Relaxed structures: Ba3HfZr2O9

In Ba3HfZr2O9, every Zr atom was replaced by Ti, Sn or Pb. Each began in the structure of Ba3HfZr2O9, and the atoms and the lattice relaxed within its symmetry.

Ba3HfZr2O9 (P4/mmm), relaxed in r2SCAN (VASP):
{"group": "P4/mmm", "cell": {"a": 4.192, "c": 12.578}, "sites": [["Ba", "1a", 0, 0, 0], ["Ba", "2g", 0, 0, 0.3346], ["Hf", "1d", 0.5, 0.5, 0.5], ["O", "1c", 0.5, 0.5, 0], ["O", "2e", 0, 0.5, 0.5], ["O", "2h", 0.5, 0.5, 0.3352], ["O", "4i", 0, 0.5, 0.1673], ["Zr", "2h", 0.5, 0.5, 0.1675]]}

Ba3HfTi2O9 (P4/mmm), unstable to distortion according to a learned potential, relaxed in r2SCAN (VASP):
{"group": "P4/mmm", "cell": {"a": 4.068, "c": 12.113}, "sites": [["Ba", "1a", 0, 0, 0], ["Ba", "2g", 0, 0, 0.3255], ["Hf", "1d", 0.5, 0.5, 0.5], ["O", "1c", 0.5, 0.5, 0], ["O", "2e", 0, 0.5, 0.5], ["O", "2h", 0.5, 0.5, 0.3252], ["O", "4i", 0, 0.5, 0.1637], ["Ti", "2h", 0.5, 0.5, 0.1636]]}

Ba3HfTi2O9 (P4/mmm), unstable to distortion according to a learned potential, relaxed in PBEsol (ABINIT):
{"group": "P4/mmm", "cell": {"a": 4.047, "c": 12.049}, "sites": [["Ba", "1a", 0, 0, 0], ["Ba", "2g", 0, 0, 0.325], ["Hf", "1d", 0.5, 0.5, 0.5], ["O", "1c", 0.5, 0.5, 0], ["O", "2e", 0, 0.5, 0.5], ["O", "2h", 0.5, 0.5, 0.3247], ["O", "4i", 0, 0.5, 0.1634], ["Ti", "2h", 0.5, 0.5, 0.1634]]}

Ba3HfPb2O9 (P4/mmm), relaxed in r2SCAN (VASP):
{"group": "P4/mmm", "cell": {"a": 4.248, "c": 12.741}, "sites": [["Ba", "1a", 0, 0, 0], ["Ba", "2g", 0, 0, 0.3365], ["Hf", "1d", 0.5, 0.5, 0.5], ["O", "1c", 0.5, 0.5, 0], ["O", "2e", 0, 0.5, 0.5], ["O", "2h", 0.5, 0.5, 0.3398], ["O", "4i", 0, 0.5, 0.1701], ["Pb", "2h", 0.5, 0.5, 0.1697]]}

Ba3HfPb2O9 (P4/mmm), relaxed in PBEsol (ABINIT):
{"group": "P4/mmm", "cell": {"a": 4.242, "c": 12.713}, "sites": [["Ba", "1a", 0, 0, 0], ["Ba", "2g", 0, 0, 0.3366], ["Hf", "1d", 0.5, 0.5, 0.5], ["O", "1c", 0.5, 0.5, 0], ["O", "2e", 0, 0.5, 0.5], ["O", "2h", 0.5, 0.5, 0.3402], ["O", "4i", 0, 0.5, 0.1707], ["Pb", "2h", 0.5, 0.5, 0.1699]]}

Ba3HfTi2O9 (P4/mmm), held on the lattice of Ba3HfZr2O9, relaxed in r2SCAN (VASP):
{"group": "P4/mmm", "cell": {"a": 4.192, "c": 12.578}, "sites": [["Ba", "1a", 0, 0, 0], ["Ba", "2g", 0, 0, 0.3238], ["Hf", "1d", 0.5, 0.5, 0.5], ["O", "1c", 0.5, 0.5, 0], ["O", "2e", 0, 0.5, 0.5], ["O", "2h", 0.5, 0.5, 0.3246], ["O", "4i", 0, 0.5, 0.1637], ["Ti", "2h", 0.5, 0.5, 0.1639]]}

Ba3HfTi2O9 (P4/mmm), held on the lattice of Ba3HfZr2O9, relaxed in PBEsol (ABINIT):
{"group": "P4/mmm", "cell": {"a": 4.171, "c": 12.516}, "sites": [["Ba", "1a", 0, 0, 0], ["Ba", "2g", 0, 0, 0.323], ["Hf", "1d", 0.5, 0.5, 0.5], ["O", "1c", 0.5, 0.5, 0], ["O", "2e", 0, 0.5, 0.5], ["O", "2h", 0.5, 0.5, 0.3239], ["O", "4i", 0, 0.5, 0.1634], ["Ti", "2h", 0.5, 0.5, 0.1636]]}
